Relaxed structures: La4PdAg3

Films of La4PdAg3 with (110) faces were cut to different thicknesses. Each has the bulk's composition, and bare surfaces. The in-plane lattice was held at the bulk's, and all atoms relaxed.

La4PdAg3 (P4/mmm), relaxed in r2SCAN:
{"group": "P4/mmm", "cell": {"a": 3.778, "c": 15.138}, "sites": [["Ag", "1d", 0.5, 0.5, 0.5], ["Ag", "2h", 0.5, 0.5, 0.2466], ["La", "2g", 0, 0, 0.115], ["La", "2g", 0, 0, 0.3723], ["Pd", "1c", 0.5, 0.5, 0]]}

La4PdAg3 (P4/mmm), relaxed in PBEsol:
{"group": "P4/mmm", "cell": {"a": 3.721, "c": 14.863}, "sites": [["Ag", "1d", 0.5, 0.5, 0.5], ["Ag", "2h", 0.5, 0.5, 0.2461], ["La", "2g", 0, 0, 0.114], ["La", "2g", 0, 0, 0.3721], ["Pd", "1c", 0.5, 0.5, 0]]}

La4PdAg3 (P4/mmm), relaxed in r2SCAN+rVV10:
{"group": "P4/mmm", "cell": {"a": 3.753, "c": 15.039}, "sites": [["Ag", "1d", 0.5, 0.5, 0.5], ["Ag", "2h", 0.5, 0.5, 0.2463], ["La", "2g", 0, 0, 0.1151], ["La", "2g", 0, 0, 0.3723], ["Pd", "1c", 0.5, 0.5, 0]]}

The (110) surface of La4PdAg3 (P4/mmm), 5.3 Å film, relaxed in r2SCAN:
16
Lattice="15.1394 0 0 0 5.3423 0 0 0 15.6388" pbc="T T F"
La 5.665 2.671 6.346
La 9.474 2.671 6.346
La 1.796 2.671 6.438
La 13.343 2.671 6.438
Ag 3.819 0 6.853
Ag 7.57 0 6.885
Ag 11.32 0 6.853
Pd 0 0 6.999
Pd 0 2.671 8.64
Ag 3.819 2.671 8.786
Ag 7.57 2.671 8.754
Ag 11.32 2.671 8.786
La 1.796 0 9.2
La 13.343 0 9.2
La 5.665 0 9.293
La 9.474 0 9.293

The (110) surface of La4PdAg3 (P4/mmm), 5.3 Å film, relaxed in PBEsol:
16
Lattice="14.8642 0 0 0 5.2619 0 0 0 15.6388" pbc="T T F"
La 5.564 2.631 6.336
La 9.3 2.631 6.336
La 1.762 2.631 6.436
La 13.102 2.631 6.436
Ag 3.755 0 6.885
Ag 7.432 0 6.913
Ag 11.11 0 6.885
Pd 0 0 6.998
Pd 0 2.631 8.641
Ag 7.432 2.631 8.726
Ag 3.755 2.631 8.754
Ag 11.11 2.631 8.754
La 1.762 0 9.202
La 13.102 0 9.202
La 5.564 0 9.303
La 9.3 0 9.303

The (110) surface of La4PdAg3 (P4/mmm), 5.3 Å film, relaxed in r2SCAN+rVV10:
16
Lattice="15.0389 0 0 0 5.3075 0 0 0 15.6388" pbc="T T F"
La 5.627 2.654 6.326
La 9.412 2.654 6.326
La 1.787 2.654 6.424
La 13.252 2.654 6.424
Ag 3.796 0 6.871
Ag 7.519 0 6.906
Ag 11.243 0 6.871
Pd 0 0 7.006
Pd 0 2.654 8.632
Ag 7.519 2.654 8.733
Ag 3.796 2.654 8.768
Ag 11.243 2.654 8.768
La 1.787 0 9.215
La 13.252 0 9.215
La 5.627 0 9.313
La 9.412 0 9.313

The (110) surface of La4PdAg3 (P4/mmm), 7.9 Å film, relaxed in r2SCAN:
24
Lattice="15.1394 0 0 0 5.3423 0 0 0 18.2776" pbc="T T F"
La 5.653 2.671 6.413
La 9.486 2.671 6.413
La 1.77 2.671 6.541
La 13.369 2.671 6.541
Ag 3.748 0 6.664
Ag 7.57 0 6.657
Ag 11.392 0 6.664
Pd 0 0 6.831
La 1.791 0 9.139
La 5.662 0 9.139
La 9.477 0 9.139
La 13.349 0 9.139
Pd 0 2.671 9.139
Ag 3.873 2.671 9.139
Ag 7.57 2.671 9.139
Ag 11.266 2.671 9.139
Pd 0 0 11.447
Ag 3.748 0 11.614
Ag 7.57 0 11.621
Ag 11.392 0 11.614
La 1.77 2.671 11.737
La 13.369 2.671 11.737
La 5.653 2.671 11.864
La 9.486 2.671 11.864

The (110) surface of La4PdAg3 (P4/mmm), 7.9 Å film, relaxed in PBEsol:
24
Lattice="14.8642 0 0 0 5.2619 0 0 0 18.2776" pbc="T T F"
La 5.551 2.631 6.441
La 9.314 2.631 6.441
La 1.734 2.631 6.57
La 13.13 2.631 6.57
Ag 3.682 0 6.693
Ag 7.432 0 6.685
Ag 11.182 0 6.693
Pd 0 0 6.84
La 1.766 0 9.139
La 5.563 0 9.139
La 9.301 0 9.139
La 13.098 0 9.139
Pd 0 2.631 9.139
Ag 3.799 2.631 9.139
Ag 7.432 2.631 9.139
Ag 11.065 2.631 9.139
Pd 0 0 11.437
Ag 3.682 0 11.585
Ag 7.432 0 11.592
Ag 11.182 0 11.585
La 1.734 2.631 11.707
La 13.13 2.631 11.707
La 5.551 2.631 11.837
La 9.314 2.631 11.837

The (110) surface of La4PdAg3 (P4/mmm), 7.9 Å film, relaxed in r2SCAN+rVV10:
24
Lattice="15.0389 0 0 0 5.3075 0 0 0 18.2776" pbc="T T F"
La 5.615 2.654 6.413
La 9.424 2.654 6.413
La 1.761 2.654 6.535
La 13.278 2.654 6.535
Ag 3.721 0 6.677
Ag 7.519 0 6.672
Ag 11.318 0 6.677
Pd 0 0 6.837
La 1.782 0 9.139
La 5.624 0 9.139
La 9.415 0 9.139
La 13.257 0 9.139
Pd 0 2.654 9.139
Ag 3.841 2.654 9.139
Ag 7.519 2.654 9.139
Ag 11.198 2.654 9.139
Pd 0 0 11.441
Ag 3.721 0 11.6
Ag 7.519 0 11.606
Ag 11.318 0 11.6
La 1.761 2.654 11.742
La 13.278 2.654 11.742
La 5.615 2.654 11.865
La 9.424 2.654 11.865

The (110) surface of La4PdAg3 (P4/mmm), 10.6 Å film, relaxed in r2SCAN:
32
Lattice="15.1394 0 0 0 5.3423 0 0 0 20.9163" pbc="T T F"
La 5.652 2.671 6.306
La 9.487 2.671 6.306
La 1.772 2.671 6.446
La 13.367 2.671 6.446
Ag 3.766 0 6.798
Ag 7.57 0 6.755
Ag 11.373 0 6.798
Pd 0 0 6.964
Pd 0 2.671 8.794
Ag 3.815 2.671 8.832
Ag 7.57 2.671 8.768
Ag 11.324 2.671 8.832
La 1.779 0 9.262
La 5.685 0 9.287
La 9.455 0 9.287
La 13.361 0 9.262
La 5.685 2.671 11.63
La 9.455 2.671 11.63
La 1.779 2.671 11.655
La 13.361 2.671 11.655
Pd 0 0 12.122
Ag 3.815 0 12.084
Ag 7.57 0 12.148
Ag 11.324 0 12.084
Pd 0 2.671 13.952
Ag 3.766 2.671 14.118
Ag 11.373 2.671 14.118
Ag 7.57 2.671 14.161
La 1.772 0 14.47
La 13.367 0 14.47
La 5.652 0 14.61
La 9.487 0 14.61

The (110) surface of La4PdAg3 (P4/mmm), 10.6 Å film, relaxed in PBEsol:
32
Lattice="14.8642 0 0 0 5.2619 0 0 0 20.9163" pbc="T T F"
La 5.551 2.631 6.354
La 9.313 2.631 6.354
La 1.739 2.631 6.502
La 13.125 2.631 6.502
Ag 7.432 0 6.834
Ag 3.697 0 6.889
Ag 11.167 0 6.889
Pd 0 0 7.01
Pd 0 2.631 8.827
Ag 3.75 2.631 8.836
Ag 7.432 2.631 8.766
Ag 11.115 2.631 8.836
La 1.743 0 9.327
La 13.121 0 9.327
La 5.589 0 9.353
La 9.275 0 9.353
La 1.743 2.631 11.589
La 5.589 2.631 11.563
La 9.275 2.631 11.563
La 13.121 2.631 11.589
Pd 0 0 12.089
Ag 3.75 0 12.08
Ag 7.432 0 12.15
Ag 11.115 0 12.08
Pd 0 2.631 13.907
Ag 3.697 2.631 14.027
Ag 11.167 2.631 14.027
Ag 7.432 2.631 14.082
La 1.739 0 14.415
La 13.125 0 14.415
La 5.551 0 14.563
La 9.313 0 14.563

The (110) surface of La4PdAg3 (P4/mmm), 10.6 Å film, relaxed in r2SCAN+rVV10:
32
Lattice="15.0389 0 0 0 5.3075 0 0 0 20.9163" pbc="T T F"
La 5.616 2.654 6.307
La 9.423 2.654 6.307
La 1.76 2.654 6.456
La 13.278 2.654 6.456
Ag 3.738 0 6.836
Ag 7.519 0 6.79
Ag 11.301 0 6.836
Pd 0 0 6.989
Pd 0 2.654 8.811
Ag 3.793 2.654 8.825
Ag 7.519 2.654 8.759
Ag 11.246 2.654 8.825
La 1.772 0 9.292
La 5.65 0 9.318
La 9.389 0 9.318
La 13.267 0 9.292
La 1.772 2.654 11.624
La 5.65 2.654 11.599
La 9.389 2.654 11.599
La 13.267 2.654 11.624
Pd 0 0 12.106
Ag 3.793 0 12.091
Ag 11.246 0 12.091
Ag 7.519 0 12.157
Pd 0 2.654 13.927
Ag 3.738 2.654 14.08
Ag 7.519 2.654 14.127
Ag 11.301 2.654 14.08
La 1.76 0 14.461
La 13.278 0 14.461
La 5.616 0 14.609
La 9.423 0 14.609

The (110) surface of La4PdAg3 (P4/mmm), 13.2 Å film, relaxed in r2SCAN:
40
Lattice="15.1394 0 0 0 5.3423 0 0 0 23.5551" pbc="T T F"
La 5.655 2.671 6.315
La 9.484 2.671 6.315
La 1.788 2.671 6.411
La 13.351 2.671 6.411
Ag 3.754 0 6.721
Ag 7.57 0 6.697
Ag 11.385 0 6.721
Pd 0 0 6.901
Pd 0 2.671 8.748
Ag 3.794 2.671 8.912
Ag 7.57 2.671 8.871
Ag 11.345 2.671 8.912
La 1.772 0 9.203
La 5.655 0 9.196
La 9.484 0 9.196
La 13.367 0 9.203
Pd 0 0 11.778
Ag 3.739 0 11.778
Ag 7.57 0 11.778
Ag 11.4 0 11.778
La 1.666 2.671 11.778
La 5.63 2.671 11.778
La 9.509 2.671 11.778
La 13.473 2.671 11.778
La 1.772 0 14.352
La 5.655 0 14.359
La 9.484 0 14.359
La 13.367 0 14.352
Ag 3.794 2.671 14.643
Ag 11.345 2.671 14.643
Ag 7.57 2.671 14.684
Pd 0 2.671 14.808
Pd 0 0 16.655
Ag 3.754 0 16.834
Ag 11.385 0 16.834
Ag 7.57 0 16.858
La 1.788 2.671 17.144
La 13.351 2.671 17.144
La 5.655 2.671 17.24
La 9.484 2.671 17.24

The (110) surface of La4PdAg3 (P4/mmm), 13.2 Å film, relaxed in PBEsol:
40
Lattice="14.8642 0 0 0 5.2619 0 0 0 23.5551" pbc="T T F"
La 5.556 2.631 6.395
La 9.308 2.631 6.395
La 1.758 2.631 6.46
La 13.106 2.631 6.46
Ag 3.69 0 6.808
Ag 7.432 0 6.797
Ag 11.174 0 6.808
Pd 0 0 6.937
Pd 0 2.631 8.788
Ag 3.708 2.631 8.942
Ag 7.432 2.631 8.918
Ag 11.156 2.631 8.942
La 1.737 0 9.236
La 13.127 0 9.236
La 5.55 0 9.266
La 9.314 0 9.266
Pd 0 0 11.778
Ag 3.636 0 11.778
Ag 7.432 0 11.778
Ag 11.228 0 11.778
La 1.591 2.631 11.778
La 5.517 2.631 11.778
La 9.348 2.631 11.778
La 13.273 2.631 11.778
La 1.737 0 14.319
La 5.55 0 14.289
La 9.314 0 14.289
La 13.127 0 14.319
Ag 3.708 2.631 14.613
Ag 7.432 2.631 14.637
Ag 11.156 2.631 14.613
Pd 0 2.631 14.767
Pd 0 0 16.619
Ag 3.69 0 16.747
Ag 11.174 0 16.747
Ag 7.432 0 16.758
La 1.758 2.631 17.095
La 13.106 2.631 17.095
La 5.556 2.631 17.16
La 9.308 2.631 17.16

The (110) surface of La4PdAg3 (P4/mmm), 13.2 Å film, relaxed in r2SCAN+rVV10:
40
Lattice="15.0389 0 0 0 5.3075 0 0 0 23.5551" pbc="T T F"
La 5.617 2.654 6.331
La 9.421 2.654 6.331
La 1.778 2.654 6.419
La 13.26 2.654 6.419
Ag 7.519 0 6.743
Ag 3.729 0 6.761
Ag 11.31 0 6.761
Pd 0 0 6.919
Pd 0 2.654 8.767
Ag 3.763 2.654 8.922
Ag 7.519 2.654 8.883
Ag 11.276 2.654 8.922
La 1.761 0 9.219
La 5.616 0 9.227
La 9.423 0 9.227
La 13.278 0 9.219
Pd 0 0 11.778
Ag 3.7 0 11.778
Ag 7.519 0 11.778
Ag 11.339 0 11.778
La 1.645 2.654 11.778
La 5.59 2.654 11.778
La 9.448 2.654 11.778
La 13.393 2.654 11.778
La 1.761 0 14.336
La 5.616 0 14.328
La 9.423 0 14.328
La 13.278 0 14.336
Ag 3.763 2.654 14.633
Ag 11.276 2.654 14.633
Ag 7.519 2.654 14.672
Pd 0 2.654 14.788
Pd 0 0 16.636
Ag 3.729 0 16.794
Ag 7.519 0 16.812
Ag 11.31 0 16.794
La 1.778 2.654 17.136
La 13.26 2.654 17.136
La 5.617 2.654 17.224
La 9.421 2.654 17.224
